Relaxed structures: ZnS

Biaxial strain was applied to ZnS in the (11-20) plane. Positive strain is tensile. The atoms and the rest of the lattice relaxed, so that the only stress is the imposed one.

ZnS (P3m1), relaxed in r2SCAN (VASP):
{"group": "P3m1", "cell": {"a": 3.809, "c": 31.115}, "sites": [["S", "1a", 0, 0, 0.0748], ["S", "1a", 0, 0, 0.2751], ["S", "1a", 0, 0, 0.4753], ["S", "1a", 0, 0, 0.775], ["S", "1b", "1/3", "2/3", 0.1751], ["S", "1b", "1/3", "2/3", 0.5752], ["S", "1b", "1/3", "2/3", 0.8749], ["S", "1c", "2/3", "1/3", 0.3754], ["S", "1c", "2/3", "1/3", 0.6751], ["S", "1c", "2/3", "1/3", 0.9749], ["Zn", "1a", 0, 0, 0.2001], ["Zn", "1a", 0, 0, 0.4004], ["Zn", "1a", 0, 0, 0.7], ["Zn", "1a", 0, 0, 0.9998], ["Zn", "1b", "1/3", "2/3", 0.0999], ["Zn", "1b", "1/3", "2/3", 0.5003], ["Zn", "1b", "1/3", "2/3", 0.7999], ["Zn", "1c", "2/3", "1/3", 0.3002], ["Zn", "1c", "2/3", "1/3", 0.6001], ["Zn", "1c", "2/3", "1/3", 0.8999]]}

ZnS (P3m1), -0.8% biaxial strain in the (11-20) plane, relaxed in r2SCAN (VASP):
{"group": "Cm", "cell": {"a": 6.545, "b": 3.834, "c": 30.866, "beta": 90.0}, "sites": [["S", "2a", 0.0004, 0, 0.7751], ["S", "2a", 0.0008, 0, 0.0749], ["S", "2a", 0.1611, 0.5, 0.3755], ["S", "2a", 0.1671, 0.5, 0.6752], ["S", "2a", 0.1673, 0.5, 0.9749], ["S", "2a", 0.3336, 0, 0.5754], ["S", "2a", 0.3339, 0, 0.875], ["S", "2a", 0.334, 0, 0.1752], ["S", "2a", 0.4978, 0.5, 0.2752], ["S", "2a", 0.4985, 0.5, 0.4755], ["Zn", "2a", 0.0023, 0, 0.6999], ["Zn", "2a", 0.0024, 0, 0.9996], ["Zn", "2a", 0.1626, 0.5, 0.3002], ["Zn", "2a", 0.169, 0.5, 0.6], ["Zn", "2a", 0.169, 0.5, 0.8997], ["Zn", "2a", 0.334, 0, 0.5002], ["Zn", "2a", 0.3356, 0, 0.7998], ["Zn", "2a", 0.336, 0, 0.0998], ["Zn", "2a", 0.4965, 0.5, 0.4003], ["Zn", "2a", 0.4983, 0.5, 0.2]]}

ZnS (P3m1), -0.8% biaxial strain in the (11-20) plane, relaxed in PBEsol (VASP):
{"group": "Cm", "cell": {"a": 6.508, "b": 3.814, "c": 30.709, "beta": 90.0}, "sites": [["S", "2a", 0.0006, 0, 0.2752], ["S", "2a", 0.0012, 0, 0.075], ["S", "2a", 0.162, 0.5, 0.3754], ["S", "2a", 0.1654, 0.5, 0.6752], ["S", "2a", 0.1668, 0.5, 0.975], ["S", "2a", 0.3316, 0, 0.5753], ["S", "2a", 0.3329, 0, 0.8751], ["S", "2a", 0.3377, 0, 0.1752], ["S", "2a", 0.497, 0.5, 0.4754], ["S", "2a", 0.4989, 0.5, 0.7752], ["Zn", "2a", 0.0007, 0, 0.6999], ["Zn", "2a", 0.0021, 0, 0.9997], ["Zn", "2a", 0.0022, 0, 0.2], ["Zn", "2a", 0.1652, 0.5, 0.3001], ["Zn", "2a", 0.167, 0.5, 0.6], ["Zn", "2a", 0.1682, 0.5, 0.8998], ["Zn", "2a", 0.3324, 0, 0.5001], ["Zn", "2a", 0.3341, 0, 0.7998], ["Zn", "2a", 0.3365, 0, 0.0998], ["Zn", "2a", 0.4974, 0.5, 0.4002]]}

ZnS (P3m1), -1.6% biaxial strain in the (11-20) plane, relaxed in r2SCAN (VASP):
{"group": "Cm", "cell": {"a": 6.492, "b": 3.859, "c": 30.617, "beta": 90.0}, "sites": [["S", "2a", 0.0006, 0, 0.2754], ["S", "2a", 0.0019, 0, 0.0747], ["S", "2a", 0.1548, 0.5, 0.3758], ["S", "2a", 0.1655, 0.5, 0.6755], ["S", "2a", 0.1664, 0.5, 0.9748], ["S", "2a", 0.3313, 0, 0.5758], ["S", "2a", 0.3329, 0, 0.875], ["S", "2a", 0.343, 0, 0.1752], ["S", "2a", 0.4929, 0.5, 0.4759], ["S", "2a", 0.4996, 0.5, 0.7753], ["Zn", "2a", 0.0027, 0, 0.6999], ["Zn", "2a", 0.0033, 0, 0.9992], ["Zn", "2a", 0.0056, 0, 0.1998], ["Zn", "2a", 0.1632, 0.5, 0.3001], ["Zn", "2a", 0.1689, 0.5, 0.6001], ["Zn", "2a", 0.1699, 0.5, 0.8993], ["Zn", "2a", 0.3302, 0, 0.5003], ["Zn", "2a", 0.3367, 0, 0.7996], ["Zn", "2a", 0.3387, 0, 0.0994], ["Zn", "2a", 0.4919, 0.5, 0.4004]]}

ZnS (P3m1), -1.6% biaxial strain in the (11-20) plane, relaxed in PBEsol (VASP):
{"group": "Cm", "cell": {"a": 6.455, "b": 3.842, "c": 30.462, "beta": 90.0}, "sites": [["S", "2a", 0.0004, 0, 0.2753], ["S", "2a", 0.006, 0, 0.0751], ["S", "2a", 0.1548, 0.5, 0.3756], ["S", "2a", 0.1629, 0.5, 0.6754], ["S", "2a", 0.1695, 0.5, 0.9752], ["S", "2a", 0.3278, 0, 0.5755], ["S", "2a", 0.3332, 0, 0.8753], ["S", "2a", 0.344, 0, 0.1754], ["S", "2a", 0.4915, 0.5, 0.4755], ["S", "2a", 0.4976, 0.5, 0.7753], ["Zn", "2a", 0.0004, 0, 0.6998], ["Zn", "2a", 0.0062, 0, 0.1998], ["Zn", "2a", 0.007, 0, 0.9996], ["Zn", "2a", 0.1626, 0.5, 0.2999], ["Zn", "2a", 0.1653, 0.5, 0.5998], ["Zn", "2a", 0.1707, 0.5, 0.8996], ["Zn", "2a", 0.329, 0, 0.4999], ["Zn", "2a", 0.335, 0, 0.7997], ["Zn", "2a", 0.3436, 0, 0.0997], ["Zn", "2a", 0.4924, 0.5, 0.4]]}

ZnS (P3m1), -2.4% biaxial strain in the (11-20) plane, relaxed in r2SCAN (VASP):
{"group": "Cm", "cell": {"a": 6.439, "b": 3.887, "c": 30.368, "beta": 90.0}, "sites": [["S", "2a", 0.0026, 0, 0.2755], ["S", "2a", 0.0114, 0, 0.0747], ["S", "2a", 0.1468, 0.5, 0.376], ["S", "2a", 0.1619, 0.5, 0.6759], ["S", "2a", 0.1703, 0.5, 0.9748], ["S", "2a", 0.3247, 0, 0.5761], ["S", "2a", 0.3315, 0, 0.8751], ["S", "2a", 0.3527, 0, 0.1753], ["S", "2a", 0.4836, 0.5, 0.4761], ["S", "2a", 0.4965, 0.5, 0.7755], ["Zn", "2a", 0.0016, 0, 0.6998], ["Zn", "2a", 0.0096, 0, 0.9988], ["Zn", "2a", 0.0131, 0, 0.1997], ["Zn", "2a", 0.1629, 0.5, 0.3], ["Zn", "2a", 0.1645, 0.5, 0.6001], ["Zn", "2a", 0.1707, 0.5, 0.899], ["Zn", "2a", 0.3227, 0, 0.5003], ["Zn", "2a", 0.3358, 0, 0.7993], ["Zn", "2a", 0.3511, 0, 0.0991], ["Zn", "2a", 0.4861, 0.5, 0.4003]]}

ZnS (P3m1), -2.4% biaxial strain in the (11-20) plane, relaxed in PBEsol (VASP):
{"group": "Cm", "cell": {"a": 6.403, "b": 3.87, "c": 30.214, "beta": 90.0}, "sites": [["S", "2a", 0.0079, 0, 0.0753], ["S", "2a", 0.1486, 0.5, 0.3757], ["S", "2a", 0.1617, 0.5, 0.6756], ["S", "2a", 0.17, 0.5, 0.9754], ["S", "2a", 0.3257, 0, 0.5756], ["S", "2a", 0.333, 0, 0.8754], ["S", "2a", 0.3494, 0, 0.1756], ["S", "2a", 0.488, 0.5, 0.4757], ["S", "2a", 0.4969, 0.5, 0.7755], ["S", "2a", 0.5, 0.5, 0.2755], ["Zn", "2a", 0.0014, 0, 0.6996], ["Zn", "2a", 0.0091, 0, 0.1996], ["Zn", "2a", 0.0097, 0, 0.9994], ["Zn", "2a", 0.1597, 0.5, 0.2997], ["Zn", "2a", 0.1655, 0.5, 0.5997], ["Zn", "2a", 0.1727, 0.5, 0.8995], ["Zn", "2a", 0.3279, 0, 0.4997], ["Zn", "2a", 0.3365, 0, 0.7996], ["Zn", "2a", 0.3475, 0, 0.0995], ["Zn", "2a", 0.4887, 0.5, 0.3998]]}

ZnS (P3m1), -2.4% biaxial strain in the (11-20) plane, other dimensions held, relaxed in r2SCAN (VASP):
{"group": "Cm", "cell": {"a": 6.439, "b": 3.809, "c": 30.368, "beta": 90.0}, "sites": [["S", "2a", 0.0003, 0, 0.2754], ["S", "2a", 0.0057, 0, 0.0746], ["S", "2a", 0.1558, 0.5, 0.3758], ["S", "2a", 0.1651, 0.5, 0.6756], ["S", "2a", 0.1673, 0.5, 0.9746], ["S", "2a", 0.3302, 0, 0.5758], ["S", "2a", 0.3324, 0, 0.8749], ["S", "2a", 0.3427, 0, 0.1751], ["S", "2a", 0.4916, 0.5, 0.4758], ["S", "2a", 0.4985, 0.5, 0.7753], ["Zn", "2a", 0.002, 0, 0.7], ["Zn", "2a", 0.0038, 0, 0.999], ["Zn", "2a", 0.0058, 0, 0.1999], ["Zn", "2a", 0.1633, 0.5, 0.3002], ["Zn", "2a", 0.1673, 0.5, 0.6003], ["Zn", "2a", 0.1691, 0.5, 0.8992], ["Zn", "2a", 0.3282, 0, 0.5003], ["Zn", "2a", 0.3353, 0, 0.7996], ["Zn", "2a", 0.3427, 0, 0.0994], ["Zn", "2a", 0.4926, 0.5, 0.4004]]}

ZnS (P3m1), -2.4% biaxial strain in the (11-20) plane, other dimensions held, relaxed in PBEsol (VASP):
{"group": "Cm", "cell": {"a": 6.403, "b": 3.788, "c": 30.214, "beta": 90.0}, "sites": [["S", "2a", 0.0001, 0, 0.2753], ["S", "2a", 0.0051, 0, 0.0751], ["S", "2a", 0.1554, 0.5, 0.3755], ["S", "2a", 0.1641, 0.5, 0.6754], ["S", "2a", 0.1696, 0.5, 0.9752], ["S", "2a", 0.3282, 0, 0.5754], ["S", "2a", 0.3332, 0, 0.8752], ["S", "2a", 0.343, 0, 0.1753], ["S", "2a", 0.4923, 0.5, 0.4755], ["S", "2a", 0.4983, 0.5, 0.7753], ["Zn", "2a", 0.0012, 0, 0.6998], ["Zn", "2a", 0.0059, 0, 0.1999], ["Zn", "2a", 0.0066, 0, 0.9996], ["Zn", "2a", 0.163, 0.5, 0.2999], ["Zn", "2a", 0.1652, 0.5, 0.5999], ["Zn", "2a", 0.1701, 0.5, 0.8997], ["Zn", "2a", 0.3293, 0, 0.4999], ["Zn", "2a", 0.3352, 0, 0.7998], ["Zn", "2a", 0.342, 0, 0.0997], ["Zn", "2a", 0.4923, 0.5, 0.4001]]}
